Relaxed structures: Zn2SSe

One point defect at a time was put into Zn2SSe: Zn vacancy (next to 1 S and 3 Se); O interstitial. The perfect cell has 36 atoms. Its lattice was held, and the atoms relaxed.

A neutral Zn vacancy (next to 1 S and 3 Se) in Zn2SSe (P3m1), 36-atom cell, spin-polarized, relaxed in PBE (Quantum ESPRESSO):
{"group": "R3m", "cell": {"a": 11.826, "c": 19.426}, "sites": [["S", "3a", 0, 0, 0.0112], ["S", "3a", 0, 0, 0.3482], ["S", "3a", 0, 0, 0.6803], ["S", "18c", 0.0011, 0.3335, 0.681], ["Se", "9b", 0.208, 0.104, 0.8473], ["Se", "9b", 0.2219, 0.4438, 0.1797], ["Se", "9b", 0.2219, 0.4439, 0.847], ["Zn", "3a", 0, 0, 0.2272], ["Zn", "3a", 0, 0, 0.5597], ["Zn", "9b", 0.2134, 0.1067, 0.051], ["Zn", "9b", 0.2214, 0.4427, 0.0506], ["Zn", "9b", 0.222, 0.4441, 0.3871], ["Zn", "18c", 0.0066, 0.338, 0.5594]]}

A neutral O interstitial in Zn2SSe (P3m1), 36-atom cell, relaxed in PBE (Quantum ESPRESSO):
37
Lattice="0 6.8276 6.4752 -5.9128 3.4138 -6.4752 -5.9128 -3.4138 6.4752" pbc="T T T"
S -7.903 2.245 -4.065
S -3.921 2.262 -4.03
S -5.726 5.656 -4.031
Se -5.959 1.075 -0.864
Se -9.858 1.107 -0.819
Se -2.01 1.164 -0.772
Se -7.825 4.475 -0.754
Se -3.921 4.582 -0.841
Se -5.923 7.974 -0.832
Zn -4.051 2.299 -0.023
Zn -7.885 2.214 0.113
Zn -5.899 5.705 0.069
S -4.292 2.526 2.308
S -9.878 5.672 2.416
S -6.008 5.784 2.411
S -5.913 -1.17 2.453
S -7.82 2.277 2.451
S -1.992 5.685 2.457
O -2.766 2.426 2.835
Zn -5.931 8.004 3.143
Zn -9.732 1.12 3.169
Zn -5.932 1.073 3.233
Zn -7.915 4.56 3.173
Zn -4.063 4.756 3.186
Zn -1.617 0.951 3.276
Se -3.946 4.527 5.642
Se -5.897 1.101 5.692
Se -7.882 4.526 5.656
Zn -3.899 2.239 6.523
Zn -1.986 5.695 6.528
Zn -5.905 -1.177 6.59
Zn -7.866 2.259 6.582
Zn -5.908 5.646 6.57
Zn -9.849 5.663 6.561
Zn -5.938 1.087 9.64
Zn -7.88 4.529 9.681
Zn -3.948 4.51 9.658
